MgCd4ZnS6 (P3m1)

The starting structure is that of CdS (P6_3mc), with 1/6 of the Cd replaced by Mg and 1/6 of the Cd replaced by Zn in one ordered arrangement.

VASP relaxed the cell in r2SCAN, with PBE PAW potentials (Mg, S, Zn, Cd), a 450 eV cutoff, Gaussian smearing of 0.02 eV. That geometry also served for the hybrid HSE06@PBE (GPAW). A copy was also relaxed with PBEsol (VASP).

Computing times, on virtual CPUs of a shared server
Method | k-points | One run
r2SCAN (VASP) | 7×7×1 | not given
r2SCAN (GPAW) | 7×7×1 | 2.3 min on 8 CPUs
PBEsol (VASP) | 7×7×1 | not given
GLLB-SC (GPAW) | 7×7×1 | 1.6 min on 2 CPUs
HSE06@PBE (GPAW) | 4×4×1 | 90 s on 4 CPUs
One run is the wall time to compute the 12-atom cell from scratch, at fixed geometry with those k-points, plus any analysis of its bands, orbitals and charges, which differs between methods.

The formation energy's elemental references include the S8 molecule.

The crystal is trigonal (P3m1). Its primitive cell in POSCAR format:
MgCd4ZnS6
1.0
2.0357 0 3.526
-4.0715 0 0
0 -20.0376 0
Mg S Zn Cd
1 6 1 4
Direct
0.3333 0.6667 0.662
0.6667 0.3333 0.3029
0.3333 0.6667 0.1295
0.6667 0.3333 0.6248
0.3333 0.6667 0.452
0.6667 0.3333 0.9568
0.3333 0.6667 0.7839
0.3333 0.6667 0.3355
0.6667 0.3333 0.1757
0.3333 0.6667 0.0028
0.6667 0.3333 0.4979
0.6667 0.3333 0.8301

Mg has 4 S at 2.44 to 2.47 Å; Zn has 4 S at 2.33 to 2.44 Å; Cd has 4 S at 2.52 to 2.55 Å.

At 0 K, PBEsol finds no imaginary vibration at the zone centre.

Property | r2SCAN | HSE06@PBE | PBEsol
Band gap (eV) | 1.88 | 2.33 | 1.34
Formation energy (eV/atom) | −0.952 | n/a | −0.768
Volume per atom (Å³) | 23.97 | n/a | 23.48
Mean static permittivity | n/a | n/a | 9.0
Bulk modulus (GPa) | n/a | n/a | 63
Harmonic-mean electron mass (m_e) | 0.190 | n/a | 0.153

In r2SCAN the gap is direct; the valence edge is mainly S p; the conduction edge is mainly S s and Cd s.